Relaxed structures: Au

In pure Au, every Au atom was replaced by Ni, Ag or Pt. Each began in the structure of Au, and the atoms and the lattice relaxed within its symmetry.

Au (Fm-3m), relaxed in LDA (VASP):
{"group": "Fm-3m", "cell": {"a": 4.054}, "sites": [["Au", "4a", 0, 0, 0]]}

Ni (Fm-3m), spin-polarized, relaxed in LDA (VASP):
{"group": "Fm-3m", "cell": {"a": 3.425}, "sites": [["Ni", "4a", 0, 0, 0]]}

Ag (Fm-3m), relaxed in LDA (VASP):
{"group": "Fm-3m", "cell": {"a": 4.003}, "sites": [["Ag", "4a", 0, 0, 0]]}

Pt (Fm-3m), relaxed in LDA (VASP):
{"group": "Fm-3m", "cell": {"a": 3.902}, "sites": [["Pt", "4a", 0, 0, 0]]}
